Relaxed structures: LaHf2Ir2

Films of LaHf2Ir2 with (100) faces were cut to different thicknesses. Each has the bulk's composition, and bare surfaces. Indices refer to the conventional cell of the ordered crystal (I4/mmm). The in-plane lattice was held at the bulk's, and all atoms relaxed.

LaHf2Ir2 (I4/mmm), relaxed in r2SCAN+SOC:
{"group": "I4/mmm", "cell": {"a": 4.499, "c": 11.054}, "sites": [["Hf", "4d", 0, 0.5, 0.25], ["Ir", "4e", 0, 0, 0.3815], ["La", "2a", 0, 0, 0]]}

The (100) surface of LaHf2Ir2 (I4/mmm), 4.5 Å film, relaxed in r2SCAN:
10
Lattice="4.5064 0 0 0 11.0363 0 0 0 15.236" pbc="T T F"
Hf 0 2.617 6.45
Hf 0 8.42 6.45
La 2.253 5.518 6.638
Ir 2.253 1.288 6.91
Ir 2.253 9.748 6.91
Ir 0 4.23 8.326
Ir 0 6.806 8.326
La 0 0 8.598
Hf 2.253 2.901 8.786
Hf 2.253 8.135 8.786

The (100) surface of LaHf2Ir2 (I4/mmm), 4.5 Å film, relaxed in PBEsol:
10
Lattice="4.4721 0 0 0 10.9432 0 0 0 15.236" pbc="T T F"
Hf 0 2.629 6.448
Hf 0 8.314 6.448
La 2.236 5.472 6.723
Ir 2.236 1.285 6.867
Ir 2.236 9.658 6.867
Ir 0 4.187 8.369
Ir 0 6.756 8.369
La 0 0 8.513
Hf 2.236 2.842 8.788
Hf 2.236 8.101 8.788

The (100) surface of LaHf2Ir2 (I4/mmm), 4.5 Å film, relaxed in r2SCAN+SOC:
10
Lattice="4.4996 0 0 0 11.0544 0 0 0 15.236" pbc="T T F"
Hf 0 2.614 6.454
Hf 0 8.44 6.454
La 2.25 5.527 6.629
Ir 2.25 1.283 6.915
Ir 2.25 9.771 6.915
Ir 0 4.244 8.321
Ir 0 6.81 8.321
La 0 0 8.607
Hf 2.25 2.913 8.782
Hf 2.25 8.141 8.782

The (100) surface of LaHf2Ir2 (I4/mmm), 6.7 Å film, relaxed in r2SCAN:
15
Lattice="4.5064 0 0 0 11.0363 0 0 0 17.472" pbc="T T F"
Hf 0 2.7 6.505
Hf 0 8.336 6.505
Ir 2.253 1.298 6.614
Ir 2.253 9.739 6.614
La 2.253 5.518 6.835
La 0 0 8.736
Hf 2.253 2.662 8.736
Ir 0 4.112 8.736
Ir 0 6.924 8.736
Hf 2.253 8.374 8.736
La 2.253 5.518 10.637
Ir 2.253 1.298 10.858
Ir 2.253 9.739 10.858
Hf 0 2.7 10.967
Hf 0 8.336 10.967

The (100) surface of LaHf2Ir2 (I4/mmm), 6.7 Å film, relaxed in PBEsol:
15
Lattice="4.4721 0 0 0 10.9432 0 0 0 17.472" pbc="T T F"
Hf 0 2.685 6.509
Hf 0 8.258 6.509
Ir 2.236 1.287 6.63
Ir 2.236 9.656 6.63
La 2.236 5.472 6.849
La 0 0 8.736
Hf 2.236 2.655 8.736
Ir 0 4.099 8.736
Ir 0 6.844 8.736
Hf 2.236 8.288 8.736
La 2.236 5.472 10.623
Ir 2.236 1.287 10.842
Ir 2.236 9.656 10.842
Hf 0 2.685 10.963
Hf 0 8.258 10.963

The (100) surface of LaHf2Ir2 (I4/mmm), 6.7 Å film, relaxed in r2SCAN+SOC:
15
Lattice="4.4996 0 0 0 11.0544 0 0 0 17.472" pbc="T T F"
Hf 0 2.702 6.511
Hf 0 8.352 6.511
Ir 2.25 1.294 6.615
Ir 2.25 9.761 6.615
La 2.25 5.527 6.822
La 0 0 8.736
Hf 2.25 2.671 8.736
Ir 0 4.131 8.736
Ir 0 6.923 8.736
Hf 2.25 8.383 8.736
La 2.25 5.527 10.65
Ir 2.25 1.294 10.857
Ir 2.25 9.761 10.857
Hf 0 2.702 10.961
Hf 0 8.352 10.961

The (100) surface of LaHf2Ir2 (I4/mmm), 8.9 Å film, relaxed in r2SCAN:
20
Lattice="4.5064 0 0 0 11.0363 0 0 0 19.708" pbc="T T F"
Hf 0 2.658 6.488
Hf 0 8.379 6.488
Ir 2.253 1.282 6.677
Ir 2.253 9.754 6.677
La 2.253 5.518 6.782
Ir 0 4.16 8.578
Ir 0 6.877 8.578
La 0 0 8.743
Hf 2.253 2.71 8.734
Hf 2.253 8.326 8.734
Hf 0 2.808 10.974
La 2.253 5.518 10.965
Hf 0 8.228 10.974
Ir 2.253 1.359 11.13
Ir 2.253 9.678 11.13
La 0 0 12.926
Ir 0 4.236 13.031
Ir 0 6.8 13.031
Hf 2.253 2.86 13.22
Hf 2.253 8.176 13.22

The (100) surface of LaHf2Ir2 (I4/mmm), 8.9 Å film, relaxed in PBEsol:
20
Lattice="4.4721 0 0 0 10.9432 0 0 0 19.708" pbc="T T F"
Hf 0 2.658 6.493
Hf 0 8.285 6.493
Ir 2.236 1.276 6.685
Ir 2.236 9.667 6.685
La 2.236 5.472 6.839
Ir 0 4.132 8.603
Ir 0 6.812 8.603
La 0 0 8.689
Hf 2.236 2.692 8.743
Hf 2.236 8.252 8.743
Hf 0 2.78 10.964
La 2.236 5.472 11.019
Hf 0 8.163 10.964
Ir 2.236 1.34 11.105
Ir 2.236 9.603 11.105
La 0 0 12.869
Ir 0 4.196 13.023
Ir 0 6.747 13.023
Hf 2.236 2.814 13.215
Hf 2.236 8.13 13.215

The (100) surface of LaHf2Ir2 (I4/mmm), 8.9 Å film, relaxed in r2SCAN+SOC:
20
Lattice="4.4996 0 0 0 11.0544 0 0 0 19.708" pbc="T T F"
Hf 0 2.665 6.496
Hf 0 8.389 6.496
Ir 2.25 1.28 6.682
Ir 2.25 9.774 6.682
La 2.25 5.527 6.77
Ir 0 4.183 8.583
Ir 0 6.871 8.583
La 0 0 8.729
Hf 2.25 2.72 8.737
Hf 2.25 8.334 8.737
Hf 0 2.807 10.971
La 2.25 5.527 10.979
Hf 0 8.247 10.971
Ir 2.25 1.344 11.124
Ir 2.25 9.711 11.124
La 0 0 12.938
Ir 0 4.247 13.026
Ir 0 6.807 13.026
Hf 2.25 2.862 13.212
Hf 2.25 8.192 13.212
